Relaxed structures: YBiO2Se

Biaxial strain was applied to YBiO2Se in the (100) plane. Positive strain is tensile. Indices refer to the conventional cell of the ordered crystal (Cmcm). On the tetragonal axes of the simpler crystal in which Y and Bi aren't told apart, (100) is of the type {110}. The atoms and the rest of the lattice relaxed, so that the only stress is the imposed one.

YBiO2Se (Cmcm), -1.2% biaxial strain in the (100) plane, relaxed in HSE06:
{"group": "Cmcm", "cell": {"a": 5.476, "b": 11.93, "c": 5.37}, "sites": [["Bi", "4c", 0, 0.0997, 0.25], ["O", "8e", 0.2495, 0.5, 0], ["Se", "4c", 0, 0.2521, 0.75], ["Y", "4c", 0, 0.4012, 0.25]]}

YBiO2Se (Cmcm), -1.2% biaxial strain in the (100) plane, relaxed in PBEsol:
{"group": "Cmcm", "cell": {"a": 5.468, "b": 11.807, "c": 5.355}, "sites": [["Bi", "4c", 0, 0.1025, 0.25], ["O", "8e", 0.2474, 0.5, 0], ["Se", "4c", 0, 0.252, 0.75], ["Y", "4c", 0, 0.4011, 0.25]]}

YBiO2Se (Cmcm), -1.2% biaxial strain in the (100) plane, relaxed in r2SCAN:
{"group": "Cmcm", "cell": {"a": 5.498, "b": 11.932, "c": 5.389}, "sites": [["Bi", "4c", 0, 0.0999, 0.25], ["O", "8e", 0.2486, 0.5, 0], ["Se", "4c", 0, 0.2519, 0.75], ["Y", "4c", 0, 0.4006, 0.25]]}

YBiO2Se (Cmcm), +1.2% biaxial strain in the (100) plane, relaxed in HSE06:
{"group": "Cmcm", "cell": {"a": 5.407, "b": 12.22, "c": 5.5}, "sites": [["Bi", "4c", 0, 0.4018, 0.25], ["O", "8e", 0.2488, 0, 0], ["Se", "4c", 0, 0.2498, 0.75], ["Y", "4c", 0, 0.0965, 0.25]]}

YBiO2Se (Cmcm), +1.2% biaxial strain in the (100) plane, relaxed in PBEsol:
{"group": "Cmcm", "cell": {"a": 5.397, "b": 12.094, "c": 5.485}, "sites": [["Bi", "4c", 0, 0.3988, 0.25], ["O", "8e", 0.247, 0, 0], ["Se", "4c", 0, 0.2498, 0.75], ["Y", "4c", 0, 0.0964, 0.25]]}

YBiO2Se (Cmcm), +1.2% biaxial strain in the (100) plane, relaxed in r2SCAN:
{"group": "Cmcm", "cell": {"a": 5.427, "b": 12.222, "c": 5.52}, "sites": [["Bi", "4c", 0, 0.4017, 0.25], ["O", "8e", 0.248, 0, 0], ["Se", "4c", 0, 0.2499, 0.75], ["Y", "4c", 0, 0.0971, 0.25]]}

YBiO2Se (Cmcm), +2.4% biaxial strain in the (100) plane, relaxed in HSE06:
{"group": "Cmcm", "cell": {"a": 5.374, "b": 12.365, "c": 5.566}, "sites": [["Bi", "4c", 0, 0.0974, 0.25], ["O", "8e", 0.2486, 0.5, 0], ["Se", "4c", 0, 0.249, 0.75], ["Y", "4c", 0, 0.4047, 0.25]]}

YBiO2Se (Cmcm), +2.4% biaxial strain in the (100) plane, relaxed in PBEsol:
{"group": "Cmcm", "cell": {"a": 5.362, "b": 12.237, "c": 5.55}, "sites": [["Bi", "4c", 0, 0.3995, 0.25], ["O", "8e", 0.2468, 0, 0], ["Se", "4c", 0, 0.2508, 0.75], ["Y", "4c", 0, 0.0951, 0.25]]}

YBiO2Se (Cmcm), +2.4% biaxial strain in the (100) plane, relaxed in r2SCAN:
{"group": "Cmcm", "cell": {"a": 5.393, "b": 12.367, "c": 5.585}, "sites": [["Bi", "4c", 0, 0.4024, 0.25], ["O", "8e", 0.2478, 0, 0], ["Se", "4c", 0, 0.2511, 0.75], ["Y", "4c", 0, 0.096, 0.25]]}

YBiO2Se (Cmcm), +2.4% biaxial strain in the (100) plane, other dimensions held, relaxed in HSE06:
{"group": "Cmcm", "cell": {"a": 5.441, "b": 12.365, "c": 5.566}, "sites": [["Bi", "4c", 0, 0.4029, 0.25], ["O", "8e", 0.2487, 0, 0], ["Se", "4c", 0, 0.25, 0.75], ["Y", "4c", 0, 0.0944, 0.25]]}

YBiO2Se (Cmcm), +2.4% biaxial strain in the (100) plane, other dimensions held, relaxed in PBEsol:
{"group": "Cmcm", "cell": {"a": 5.432, "b": 12.237, "c": 5.55}, "sites": [["Bi", "4c", 0, 0.3999, 0.25], ["O", "8e", 0.2468, 0, 0], ["Se", "4c", 0, 0.2499, 0.75], ["Y", "4c", 0, 0.0941, 0.25]]}

YBiO2Se (Cmcm), +2.4% biaxial strain in the (100) plane, other dimensions held, relaxed in r2SCAN:
{"group": "Cmcm", "cell": {"a": 5.462, "b": 12.367, "c": 5.585}, "sites": [["Bi", "4c", 0, 0.4028, 0.25], ["O", "8e", 0.2479, 0, 0], ["Se", "4c", 0, 0.2501, 0.75], ["Y", "4c", 0, 0.095, 0.25]]}
